Computed properties of Ni2PdAgIn2 (Amm2)

Ni2PdAgIn2 was derived from Ni2AuAgIn2 (Amm2; itself made from NiIn by substitution) by replacing Au by Pd.

Method
Structure relaxed by r2SCAN in the program VASP. Also run on that structure: the hybrid HSE06 (VASP) and RPA@r2SCAN (VASP). Relaxed separately: PBEsol (VASP).

Computing times, on virtual CPUs of a shared Intel Xeon server
Method | k-points | One run
r2SCAN (VASP) | 9×8×8 | not given
r2SCAN (GPAW) | 9×8×8 | 4.7 min on 8 CPUs
PBEsol (VASP) | 9×8×8 | not given
revTPSS (VASP) | 9×8×8 | not given
HSE06 (VASP) | 8×6×6 | not given
RPA@r2SCAN (VASP) | n/a | not given
One run is the wall time to compute the 6-atom cell from scratch, at fixed geometry with those k-points, plus any analysis of its bands, orbitals and charges, which differs between methods. HSE06 (VASP) takes its exact exchange from every second k-point along each axis. The RPA's time for a cell covers about twenty starts of its program, on the primitive cell and several k-meshes, which count as one run.

The properties listed below are for a state with no moment on Ni. The RPA's numerical error is about 5 meV per atom in a crystal with a clear gap and 15 in one without, or at times three times that, so it doesn't resolve smaller differences. Its formation energies count from magnetic elements whose own energies can be 0.1 to 0.2 eV per atom off. HSE06 tends to make a metal's bands too wide and its moments too large, so a GGA is often nearer to measurement. The density of states is a broadened average over interpolated bands, and can be 20% or more from the value at the Fermi level itself.

Structure
The crystal is orthorhombic (Amm2). Its primitive cell in POSCAR format:
Ni2PdAgIn2
1.0
4.3435 0 0
0 2.787 4.4278
0 -2.787 4.4278
Ni Ag In Pd
2 1 2 1
Direct
0 0.4718 0.0104
0 0.0104 0.4718
0 0.5082 0.5082
0.5 0.2775 0.2775
0 0.9772 0.9772
0.5 0.7549 0.7549

Properties
Formation energy (eV/atom): r2SCAN gives −0.073, PBEsol gives −0.057, RPA@r2SCAN gives −0.048
Volume per atom (Å³): r2SCAN gives 17.87, PBEsol gives 17.46
Density of states at E_F (states/eV per atom): r2SCAN gives 0.47, HSE06 gives 0.28, PBEsol gives 0.51

It has no band gap in r2SCAN. It has none in HSE06 either.

Stability
At 0 K, the machine-learned potential MACE-MPA-0 finds almost no stiffness against one strain.